Relaxed structures: Mo3ReS4Se4

Biaxial strain was applied to Mo3ReS4Se4 in the (0001) plane. Positive strain is tensile. The atoms and the rest of the lattice relaxed, so that the only stress is the imposed one.

Mo3ReS4Se4 (P3m1), spin-polarized, unstable to distortion according to a learned potential, relaxed in PBE+D3(BJ) (GPAW):
{"group": "P3m1", "cell": {"a": 3.229, "c": 24.547}, "sites": [["Mo", "1a", 0, 0, 0.132], ["Mo", "1c", "2/3", "1/3", 0.374], ["Mo", "1c", "2/3", "1/3", 0.8711], ["Re", "1a", 0, 0, 0.6229], ["S", "1a", 0, 0, 0.3118], ["S", "1c", "2/3", "1/3", 0.1942], ["S", "1c", "2/3", "1/3", 0.5621], ["S", "1c", "2/3", "1/3", 0.6838], ["Se", "1a", 0, 0, 0.4433], ["Se", "1a", 0, 0, 0.8022], ["Se", "1a", 0, 0, 0.94], ["Se", "1c", "2/3", "1/3", 0.0627]]}

Mo3ReS4Se4 (P3m1), -0.75% biaxial strain in the (0001) plane, spin-polarized, relaxed in PBE+D3(BJ) (GPAW):
{"group": "P3m1", "cell": {"a": 3.205, "c": 24.619}, "sites": [["Mo", "1a", 0, 0, 0.132], ["Mo", "1c", "2/3", "1/3", 0.374], ["Mo", "1c", "2/3", "1/3", 0.871], ["Re", "1a", 0, 0, 0.623], ["S", "1a", 0, 0, 0.3116], ["S", "1c", "2/3", "1/3", 0.1943], ["S", "1c", "2/3", "1/3", 0.5616], ["S", "1c", "2/3", "1/3", 0.6844], ["Se", "1a", 0, 0, 0.4435], ["Se", "1a", 0, 0, 0.8019], ["Se", "1a", 0, 0, 0.9401], ["Se", "1c", "2/3", "1/3", 0.0625]]}

Mo3ReS4Se4 (P3m1), -1.5% biaxial strain in the (0001) plane, spin-polarized, relaxed in PBE+D3(BJ) (GPAW):
{"group": "P3m1", "cell": {"a": 3.181, "c": 24.696}, "sites": [["Mo", "1a", 0, 0, 0.1321], ["Mo", "1c", "2/3", "1/3", 0.3739], ["Mo", "1c", "2/3", "1/3", 0.871], ["Re", "1a", 0, 0, 0.623], ["S", "1a", 0, 0, 0.3114], ["S", "1c", "2/3", "1/3", 0.1945], ["S", "1c", "2/3", "1/3", 0.5611], ["S", "1c", "2/3", "1/3", 0.685], ["Se", "1a", 0, 0, 0.4436], ["Se", "1a", 0, 0, 0.8018], ["Se", "1a", 0, 0, 0.9403], ["Se", "1c", "2/3", "1/3", 0.0624]]}

Mo3ReS4Se4 (P3m1), -2.25% biaxial strain in the (0001) plane, spin-polarized, relaxed in PBE+D3(BJ) (GPAW):
{"group": "P3m1", "cell": {"a": 3.157, "c": 24.78}, "sites": [["Mo", "1a", 0, 0, 0.1321], ["Mo", "1c", "2/3", "1/3", 0.3738], ["Mo", "1c", "2/3", "1/3", 0.8711], ["Re", "1a", 0, 0, 0.623], ["S", "1a", 0, 0, 0.3112], ["S", "1c", "2/3", "1/3", 0.1947], ["S", "1c", "2/3", "1/3", 0.5603], ["S", "1c", "2/3", "1/3", 0.6857], ["Se", "1a", 0, 0, 0.4436], ["Se", "1a", 0, 0, 0.8017], ["Se", "1a", 0, 0, 0.9405], ["Se", "1c", "2/3", "1/3", 0.0623]]}

Mo3ReS4Se4 (P3m1), -2.25% biaxial strain in the (0001) plane, other dimensions held, spin-polarized, relaxed in PBE+D3(BJ) (GPAW):
{"group": "P3m1", "cell": {"a": 3.157, "c": 24.548}, "sites": [["Mo", "1a", 0, 0, 0.1322], ["Mo", "1c", "2/3", "1/3", 0.3737], ["Mo", "1c", "2/3", "1/3", 0.8711], ["Re", "1a", 0, 0, 0.6229], ["S", "1a", 0, 0, 0.3106], ["S", "1c", "2/3", "1/3", 0.1953], ["S", "1c", "2/3", "1/3", 0.5598], ["S", "1c", "2/3", "1/3", 0.6861], ["Se", "1a", 0, 0, 0.4442], ["Se", "1a", 0, 0, 0.8011], ["Se", "1a", 0, 0, 0.9411], ["Se", "1c", "2/3", "1/3", 0.0618]]}
